Relaxed structures: Ni2MnSn

The amount of Mg in Ni2MnSn was varied, by putting it in place of one Mn atom in cells of 32 and 16 atoms. In each cell the atoms and the lattice relaxed.

Mg substituting for Mn in Ni2MnSn (Fm-3m), 12.5% Mg, spin-polarized, relaxed in PBEsol (Quantum ESPRESSO):
{"group": "Fm-3m", "cell": {"a": 11.955}, "sites": [["Mg", "4a", 0, 0, 0], ["Mn", "4b", 0, 0, 0.5], ["Mn", "24d", 0, 0.25, 0.25], ["Ni", "32f", 0.1253, 0.1253, 0.3747], ["Ni", "32f", 0.1274, 0.1274, 0.1274], ["Sn", "8c", 0.25, 0.25, 0.25], ["Sn", "24e", 0, 0, 0.2506]]}

Mg substituting for Mn in Ni2MnSn (Fm-3m), 25% Mg, spin-polarized, relaxed in PBEsol (Quantum ESPRESSO):
{"group": "Pm-3m", "cell": {"a": 5.991}, "sites": [["Mg", "1a", 0, 0, 0], ["Mn", "3c", 0, 0.5, 0.5], ["Ni", "8g", 0.2553, 0.2553, 0.2553], ["Sn", "1b", 0.5, 0.5, 0.5], ["Sn", "3d", 0, 0, 0.5]]}
